Orthorhombic Na2CuSiS2Se2 from first principles

This crystal was derived from Ag2HgSiS2Se2 (Fmm2) by replacing Ag by Na, then replacing Hg by Cu.

We optimised the atoms and lattice with plane-wave r2SCAN in our DFT code, keeping the symmetry. For comparison we relaxed it with the hybrid HSE06 (our DFT code) and PBEsol (our DFT code).

Computing times, on virtual CPUs of a shared AMD EPYC server
Method | k-points | One run
r2SCAN (our DFT code) | 7×7×7 | 2 min on 1 CPU
PBEsol (our DFT code) | 7×7×7 | 67 s on 1 CPU
rSCAN (VASP) | 7×7×7 | not given
r2SCAN-L (VASP) | 7×7×7 | not given
HSE06 (our DFT code) | 7×7×7 | 79 s on 8 CPUs
One run is the wall time to compute the 8-atom cell from scratch, at fixed geometry with those k-points, plus any analysis of its bands, orbitals and charges, which differs between methods.

A machine-learned potential finds that this structure, once disturbed, distorts and gains at least 51 meV per atom. The formation energy's elemental references include the S8 molecule. HSE06 tends to make a metal's bands too wide and its moments too large, so a GGA is often nearer to measurement. The density of states is a broadened average over interpolated bands, and can be 20% or more from the value at the Fermi level itself.

Property | Method and value
Formation energy (eV/atom) | r2SCAN gives −0.762, HSE06 gives −0.701, PBEsol gives −0.631
Volume per atom (Å³) | r2SCAN gives 23.60, HSE06 gives 23.82, PBEsol gives 23.15
Density of states at E_F (states/eV per atom) | r2SCAN gives 0.69, HSE06 gives 0.20, PBEsol gives 0.52
Highest phonon at Γ (cm⁻¹) | r2SCAN gives 508, HSE06 gives 534, PBEsol gives 505

It has no band gap in r2SCAN, and the states at the Fermi level are mainly Se p, Cu d and S p. It has none in HSE06 either.

At 0 K, r2SCAN finds no imaginary vibration at the zone centre, though PBEsol finds it unstable against strain.

The crystal is orthorhombic (Fmm2). Its primitive cell in fractional coordinates:
a, b, c = 7.729, 7.599, 5.324 Å; α, β, γ = 71°, 68.37°, 40.64°
Si 0.2652 0.2652 0.7348
S 0.5941 0.124 0.4059
S 0.124 0.5941 0.876
Se 0.4061 0.9231 0.0769
Se 0.9231 0.4061 0.5939
Na 0.4978 0.4978 0.0022
Na 0.9978 0.9978 0.5022
Cu 0.7679 0.7679 0.2321